Relaxed structures: Mg2Cd3Se5

In Mg2Cd3Se5, one Se atom in 15 (site 1 of 5) was replaced by As, Sb or Bi. All runs used one cell of 30 atoms, in which the atoms and the lattice relaxed.

Mg2Cd3Se5 (Cm), relaxed in r2SCAN:
{"group": "Cm", "cell": {"a": 14.21, "b": 4.289, "c": 10.483, "beta": 119.61}, "sites": [["Cd", "2a", 0.1969, 0, 0.7945], ["Cd", "2a", 0.3038, 0.5, 0.2065], ["Cd", "2a", 0.4997, 0.5, 0.0006], ["Mg", "2a", 0.1015, 0.5, 0.4003], ["Mg", "2a", 0.3979, 0, 0.5977], ["Se", "2a", 0.0068, 0, 0.2582], ["Se", "2a", 0.0923, 0.5, 0.6398], ["Se", "2a", 0.2021, 0, 0.0507], ["Se", "2a", 0.3, 0.5, 0.4578], ["Se", "2a", 0.3989, 0, 0.8439]]}

As substituting for Se (site 1 of 5) in Mg2Cd3Se5 (Cm), 1 in 15, spin-polarized, relaxed in r2SCAN:
30
Lattice="-7.1443 -6.3424 -0.008 -7.1443 6.3424 -0.008 5.1859 0 -9.1986" pbc="T T T"
Cd -1.938 2.234 -9.114
Cd -1.938 6.223 -9.114
Se 0.62 -2.114 -8.787
Se -6.462 -0.017 -8.747
Se 0.682 2.131 -8.739
Cd -5.815 -2.114 -7.262
Cd 1.296 -0.02 -7.326
Cd -5.848 2.134 -7.334
Se -3.199 -2.114 -6.848
Se -10.377 -0.008 -6.823
Se -3.232 2.123 -6.815
Mg -2.595 -4.223 -5.502
Mg -2.595 -0.006 -5.502
Mg -2.569 4.228 -5.497
Se -7.193 -2.114 -4.981
Se -0.057 0.01 -5.037
Se -7.201 2.105 -5.045
Mg -6.45 4.228 -3.787
Mg -6.529 -4.25 -3.689
Mg -6.529 0.022 -3.689
Se -3.989 -4.226 -3.333
Se -3.989 -0.002 -3.333
Se -3.912 4.228 -3.316
Cd -3.197 -2.114 -1.892
Cd -10.403 0.023 -1.896
Cd -3.259 2.091 -1.888
As -7.778 4.228 -1.568
Se -7.783 -4.317 -1.422
Se -7.783 0.089 -1.422
Cd -7.18 -2.114 -0.018

As substituting for Se (site 1 of 5) in Mg2Cd3Se5 (Cm), 1 in 15, spin-polarized, relaxed in PBEsol (doubtful):
30
Lattice="-7.1087 -6.3248 -0.0239 -7.1087 6.3248 -0.0239 5.1395 0 -9.0893" pbc="T T T"
Cd -1.982 -2.108 -9.102
Cd -1.966 2.203 -9.096
Cd -1.966 6.23 -9.096
Se 0.608 -2.108 -8.672
Se -6.477 0.008 -8.663
Se 0.632 2.1 -8.639
Cd -5.817 -2.108 -7.251
Cd -5.813 2.129 -7.259
Cd 1.295 -0.02 -7.235
Se -3.226 -2.108 -6.787
Se -10.333 0 -6.801
Se -3.225 2.108 -6.777
Mg -2.595 -4.21 -5.452
Mg -2.595 -0.007 -5.452
Mg -2.561 4.217 -5.471
Se -7.155 -2.108 -4.975
Se -0.062 0 -4.976
Se -7.17 2.109 -4.999
Mg -6.5 -4.227 -3.671
Mg -6.5 0.011 -3.671
Mg -6.426 4.217 -3.718
Se -3.968 -4.216 -3.275
Se -3.968 -0.001 -3.275
Se -3.891 4.217 -3.272
Cd -3.168 -2.108 -1.87
Cd -10.356 0.018 -1.884
Cd -3.248 2.091 -1.86
As -7.756 4.217 -1.501
Se -7.761 -4.251 -1.416
Se -7.761 0.034 -1.416

Sb substituting for Se (site 1 of 5) in Mg2Cd3Se5 (Cm), 1 in 15, spin-polarized, relaxed in r2SCAN:
30
Lattice="-7.1797 -6.3682 -0.004 -7.1797 6.3682 -0.004 5.2167 0 -9.2483" pbc="T T T"
Cd -9.082 -0.009 -9.082
Cd -1.902 2.131 -9.078
Se 0.582 -2.123 -8.798
Se -6.453 -0.014 -8.789
Se 0.727 2.136 -8.785
Cd 1.332 -0.016 -7.382
Cd -5.847 2.139 -7.386
Cd -5.843 -2.123 -7.292
Se -3.225 -2.123 -6.87
Se -10.42 0.006 -6.812
Se -3.24 2.116 -6.808
Mg -2.614 -4.221 -5.506
Mg -2.614 -0.024 -5.506
Mg -2.544 4.245 -5.534
Se -0.056 0.021 -5.105
Se -7.236 2.102 -5.109
Se -7.209 -2.123 -5.005
Mg -6.401 4.245 -3.94
Mg -6.578 -4.28 -3.713
Mg -6.578 0.034 -3.713
Se -4.041 -4.261 -3.352
Se -4.041 0.016 -3.352
Se -3.887 4.245 -3.353
Cd -3.353 -2.123 -1.894
Cd -10.457 0.023 -1.911
Cd -3.277 2.099 -1.907
Sb -7.816 4.245 -1.571
Se -7.828 -4.316 -1.429
Se -7.828 0.071 -1.429
Cd -7.25 -2.123 -0.003

Sb substituting for Se (site 1 of 5) in Mg2Cd3Se5 (Cm), 1 in 15, spin-polarized, relaxed in PBEsol (doubtful):
30
Lattice="-7.1437 -6.3509 -0.019 -7.1437 6.3509 -0.019 5.1712 0 -9.1388" pbc="T T T"
Cd -2.014 -2.117 -9.139
Cd -9.072 0.012 -9.072
Cd -1.928 2.105 -9.053
Se 0.579 -2.117 -8.688
Se -6.463 0.006 -8.698
Se 0.68 2.111 -8.679
Cd -5.84 -2.117 -7.271
Cd 1.327 -0.017 -7.292
Cd -5.817 2.134 -7.311
Se -3.246 -2.117 -6.811
Se -10.378 0.01 -6.786
Se -3.234 2.107 -6.767
Mg -2.617 -4.209 -5.456
Mg -2.617 -0.025 -5.456
Mg -2.533 4.234 -5.503
Se -7.208 2.106 -5.061
Se -7.168 -2.117 -4.99
Se -0.064 0.011 -5.042
Mg -6.361 4.234 -3.892
Mg -6.551 -4.261 -3.689
Mg -6.551 0.027 -3.689
Se -4.022 -4.256 -3.296
Se -4.022 0.022 -3.296
Se -3.861 4.234 -3.304
Cd -3.332 -2.117 -1.886
Cd -10.411 0.019 -1.892
Cd -3.267 2.098 -1.873
Sb -7.794 4.234 -1.523
Se -7.806 -4.256 -1.419
Se -7.806 0.022 -1.419

Bi substituting for Se (site 1 of 5) in Mg2Cd3Se5 (Cm), 1 in 15, spin-polarized, relaxed in r2SCAN:
30
Lattice="-7.1938 -6.3731 -0.0013 -7.1938 6.3731 -0.0013 5.2303 0 -9.2677" pbc="T T T"
Cd -2.047 -2.124 -9.268
Cd -9.088 0.009 -9.065
Cd -1.894 2.115 -9.063
Se 0.569 -2.124 -8.795
Se -6.454 -0.018 -8.804
Se 0.74 2.142 -8.802
Cd 1.346 -0.008 -7.404
Cd -5.848 2.132 -7.406
Cd -5.85 -2.124 -7.298
Se -3.232 -2.124 -6.878
Se -10.439 0.009 -6.804
Se -3.245 2.115 -6.803
Mg -2.622 -4.218 -5.506
Mg -2.622 -0.031 -5.506
Mg -2.532 4.249 -5.542
Se -0.055 0.026 -5.129
Se -7.249 2.099 -5.13
Se -7.213 -2.124 -5.009
Mg -6.365 4.249 -4.018
Mg -6.597 -4.288 -3.714
Mg -6.597 0.04 -3.714
Se -4.06 -4.273 -3.358
Se -4.06 0.024 -3.358
Se -3.873 4.249 -3.361
Cd -3.424 -2.124 -1.888
Cd -10.473 0.025 -1.909
Cd -3.279 2.099 -1.908
Bi -7.831 4.249 -1.618
Se -7.842 -4.321 -1.425
Se -7.842 0.072 -1.425

Bi substituting for Se (site 1 of 5) in Mg2Cd3Se5 (Cm), 1 in 15, spin-polarized, relaxed in PBEsol (doubtful):
30
Lattice="-7.1607 -6.3544 -0.0114 -7.1607 6.3544 -0.0114 5.1932 0 -9.1633" pbc="T T T"
Cd -2.026 -2.118 -9.158
Cd -9.077 0.034 -9.042
Cd -1.916 2.084 -9.031
Se 0.569 -2.118 -8.69
Se -6.462 -0.002 -8.711
Se 0.699 2.12 -8.699
Cd -5.841 -2.118 -7.268
Cd 1.341 -0.008 -7.318
Cd -5.82 2.126 -7.329
Se -3.246 -2.118 -6.82
Se -10.4 0.013 -6.771
Se -3.239 2.105 -6.76
Mg -2.622 -4.204 -5.453
Mg -2.622 -0.033 -5.453
Mg -2.514 4.236 -5.512
Se -0.061 0.016 -5.068
Se -7.222 2.102 -5.079
Se -7.169 -2.118 -4.987
Mg -6.313 4.236 -3.975
Mg -6.569 -4.27 -3.685
Mg -6.569 0.034 -3.685
Se -4.04 -4.265 -3.299
Se -4.04 0.028 -3.299
Se -3.837 4.236 -3.313
Cd -3.404 -2.118 -1.873
Cd -10.433 0.021 -1.883
Cd -3.273 2.097 -1.871
Bi -7.804 4.236 -1.577
Se -7.825 -4.266 -1.411
Se -7.825 0.03 -1.411
